Crystal record: YCo4Al4Sn4 (I4/mmm)

The starting structure is that of YCu4Al8 (I4/mmm), with Cu replaced by Co, and the Al on one of its sites replaced by Sn.

Method
VASP relaxed the atoms and the lattice in PBE, with PBE PAW potentials (Al, Co, Y_sv, Sn_d), a 520 eV cutoff, Gaussian smearing of 0.1 eV and 6×6×6 k-points along the computed cell's own vectors. The spins are collinear and spin–orbit coupling is left out, so no moment has an orbital part. An atom's moment is the part within a sphere round it, so the atoms' moments needn't add up to the cell's.

Computing times, on virtual CPUs of a shared Intel Xeon server
Method | k-points | Work | Runs | Total CPU time
PBE (VASP) | 6×6×6 | 1 cell of 13 atoms, relaxed | 6 | 7.5 h
A total includes any relaxation, mostly from another method's geometry, and further runs for band edges, spin states, other properties or references, whose cells and meshes can differ.

The PBE formation energy is against the pure elements, each relaxed by the same method, and has no fitted corrections. In a test on known compounds, such values lay typically 0.05 eV per atom from measured enthalpies, and over 0.18 in one case of ten. It doesn't show whether the crystal is stable against other compounds.

Results
Net spin moment of the 13-atom cell: PBE gives 0.00 μB
Formation energy: PBE gives −0.282 eV/atom
Volume: PBE gives 16.41 Å³ per atom

In PBE the state given has no atom with a moment of 0.1 μB or more, and no gap or one of under 0.1 eV. Its spins started with sizes of 2.5 μB on Co. The crystal was first relaxed from a start with parallel spins, and two other patterns of signs were then tried at that geometry. Both ended with much the same moments as the first. An order that wasn't tried may lie lower. The relaxation kept the symmetry of the atoms and their starting spins. Any distortions of under 0.02 Å were then averaged out.

Structure
The crystal is tetragonal, I4/mmm (No. 139), with a = 8.878 Å, c = 5.412 Å. These and the sites are of the conventional cell, and the computed one has 13 atoms.

Element | Site | Position | Spin moment in PBE (μB)
Al | 8j | 0, 0.2094, 1/2 | 0.00
Co | 8f | 1/4, 1/4, 1/4 | 0.00
Y | 2a | 0, 0, 0 | 0.00
Sn | 8i | 0, 0.3340, 0 | 0.00